Relaxed structures: Ir4Bi4TeS3

In Ir4Bi4TeS3, every Bi atom was replaced by As or Sb. Each began in the structure of Ir4Bi4TeS3, and the atoms and the lattice relaxed within its symmetry.

Ir4Bi4TeS3 (R3), relaxed in LDA (GPAW):
{"group": "R3", "cell": {"a": 8.836, "c": 10.528}, "sites": [["Bi", "3a", 0, 0, 0.3582], ["Bi", "9b", 0.0825, 0.4134, 0.5449], ["Ir", "3a", 0, 0, 0.0224], ["Ir", "9b", 0.1446, 0.8068, 0.3273], ["S", "9b", 0.0875, 0.6754, 0.7933], ["Te", "3a", 0, 0, 0.6229]]}

Ir4Bi4TeS3 (R3), relaxed in LAK (VASP):
{"group": "R3", "cell": {"a": 9.123, "c": 10.985}, "sites": [["Bi", "3a", 0, 0, 0.3615], ["Bi", "9b", 0.0821, 0.4153, 0.5437], ["Ir", "3a", 0, 0, 0.0157], ["Ir", "9b", 0.1526, 0.814, 0.3287], ["S", "9b", 0.0872, 0.6769, 0.7946], ["Te", "3a", 0, 0, 0.6218]]}

Ir4Bi4TeS3 (R3), relaxed in MS-B86bl (VASP):
{"group": "R3", "cell": {"a": 8.935, "c": 10.676}, "sites": [["Bi", "3a", 0, 0, 0.359], ["Bi", "9b", 0.083, 0.4131, 0.5447], ["Ir", "3a", 0, 0, 0.0212], ["Ir", "9b", 0.1459, 0.8077, 0.3274], ["S", "9b", 0.0875, 0.6754, 0.7935], ["Te", "3a", 0, 0, 0.623]]}

Ir4As4TeS3 (R3), relaxed in PBEsol (VASP):
{"group": "R3", "cell": {"a": 8.416, "c": 10.002}, "sites": [["As", "3a", 0, 0, 0.3695], ["As", "9b", 0.0121, 0.2585, 0.8742], ["Ir", "3a", 0, 0, 0.003], ["Ir", "9b", 0.0081, 0.5078, 0.0002], ["S", "9b", 0.0908, 0.681, 0.7945], ["Te", "3a", 0, 0, 0.6206]]}

Ir4As4TeS3 (R3), relaxed in r2SCAN (VASP):
{"group": "R3", "cell": {"a": 8.452, "c": 10.104}, "sites": [["As", "3a", 0, 0, 0.3716], ["As", "9b", 0.0138, 0.2591, 0.8736], ["Ir", "3a", 0, 0, 0.0011], ["Ir", "9b", 0.0079, 0.505, 0.0006], ["S", "9b", 0.091, 0.6819, 0.7952], ["Te", "3a", 0, 0, 0.6195]]}

Ir4As4TeS3 (R3), relaxed in MS-B86bl (VASP):
{"group": "R3", "cell": {"a": 8.426, "c": 10.044}, "sites": [["As", "3a", 0, 0, 0.3701], ["As", "9b", 0.0119, 0.2583, 0.8739], ["Ir", "3a", 0, 0, 0.0022], ["Ir", "9b", 0.0078, 0.5068, 0.0003], ["S", "9b", 0.0909, 0.6814, 0.7948], ["Te", "3a", 0, 0, 0.6206]]}

Ir4Sb4TeS3 (R3), relaxed in PBEsol (VASP):
{"group": "R3", "cell": {"a": 8.755, "c": 10.43}, "sites": [["Ir", "3a", 0, 0, 0.0127], ["Ir", "9b", 0.0007, 0.5139, 0.9971], ["S", "9b", 0.0877, 0.6766, 0.7937], ["Sb", "3a", 0, 0, 0.3631], ["Sb", "9b", 0.0053, 0.2546, 0.8762], ["Te", "3a", 0, 0, 0.6231]]}

Ir4Sb4TeS3 (R3), relaxed in r2SCAN (VASP):
{"group": "R3", "cell": {"a": 8.805, "c": 10.56}, "sites": [["Ir", "3a", 0, 0, 0.0093], ["Ir", "9b", 0.0009, 0.5101, 0.9978], ["S", "9b", 0.0876, 0.6771, 0.7942], ["Sb", "3a", 0, 0, 0.3659], ["Sb", "9b", 0.0072, 0.2553, 0.8753], ["Te", "3a", 0, 0, 0.6226]]}

Ir4Sb4TeS3 (R3), relaxed in LDA (GPAW):
{"group": "R3", "cell": {"a": 8.679, "c": 10.349}, "sites": [["Ir", "3a", 0, 0, 0.0126], ["Ir", "9b", 0.0005, 0.5138, 0.997], ["S", "9b", 0.0877, 0.6766, 0.7937], ["Sb", "3a", 0, 0, 0.3637], ["Sb", "9b", 0.0052, 0.2546, 0.8762], ["Te", "3a", 0, 0, 0.623]]}

Ir4Sb4TeS3 (R3), relaxed in LAK (VASP):
{"group": "R3", "cell": {"a": 8.924, "c": 10.776}, "sites": [["Ir", "3a", 0, 0, 0.0042], ["Ir", "9b", 0.0006, 0.504, 0.9991], ["S", "9b", 0.0876, 0.6785, 0.795], ["Sb", "3a", 0, 0, 0.3679], ["Sb", "9b", 0.0099, 0.2561, 0.8743], ["Te", "3a", 0, 0, 0.6227]]}

Ir4Sb4TeS3 (R3), relaxed in MS-B86bl (VASP):
{"group": "R3", "cell": {"a": 8.769, "c": 10.483}, "sites": [["Ir", "3a", 0, 0, 0.0115], ["Ir", "9b", 0.0003, 0.5125, 0.9972], ["S", "9b", 0.0876, 0.6766, 0.794], ["Sb", "3a", 0, 0, 0.3639], ["Sb", "9b", 0.0048, 0.2542, 0.8759], ["Te", "3a", 0, 0, 0.6233]]}

Ir4Sb4TeS3 (R3), held on the lattice of Ir4Bi4TeS3, relaxed in HSE06 (VASP):
{"group": "R3", "cell": {"a": 8.913, "c": 10.669}, "sites": [["Ir", "3a", 0, 0, 0.0083], ["Ir", "9b", 0.0012, 0.5087, 0.9979], ["S", "9b", 0.0881, 0.6785, 0.7948], ["Sb", "3a", 0, 0, 0.3666], ["Sb", "9b", 0.0085, 0.2559, 0.8749], ["Te", "3a", 0, 0, 0.6221]]}

Ir4Sb4TeS3 (R3), held on the lattice of Ir4Bi4TeS3, relaxed in PBEsol (VASP):
{"group": "R3", "cell": {"a": 8.916, "c": 10.615}, "sites": [["Ir", "3a", 0, 0, 0.0105], ["Ir", "9b", 0.0011, 0.5113, 0.9974], ["S", "9b", 0.0872, 0.6764, 0.7941], ["Sb", "3a", 0, 0, 0.3639], ["Sb", "9b", 0.0061, 0.2548, 0.8759], ["Te", "3a", 0, 0, 0.6232]]}

Ir4Sb4TeS3 (R3), held on the lattice of Ir4Bi4TeS3, relaxed in r2SCAN (VASP):
{"group": "R3", "cell": {"a": 8.976, "c": 10.746}, "sites": [["Ir", "3a", 0, 0, 0.0067], ["Ir", "9b", 0.0013, 0.507, 0.9983], ["S", "9b", 0.0873, 0.6774, 0.7947], ["Sb", "3a", 0, 0, 0.3666], ["Sb", "9b", 0.0084, 0.2557, 0.875], ["Te", "3a", 0, 0, 0.6227]]}

Ir4Sb4TeS3 (R3), held on the lattice of Ir4Bi4TeS3, relaxed in MS-B86bl (VASP):
{"group": "R3", "cell": {"a": 8.935, "c": 10.676}, "sites": [["Ir", "3a", 0, 0, 0.0088], ["Ir", "9b", 0.0006, 0.5093, 0.9977], ["S", "9b", 0.0871, 0.6766, 0.7944], ["Sb", "3a", 0, 0, 0.3649], ["Sb", "9b", 0.0058, 0.2544, 0.8756], ["Te", "3a", 0, 0, 0.6234]]}
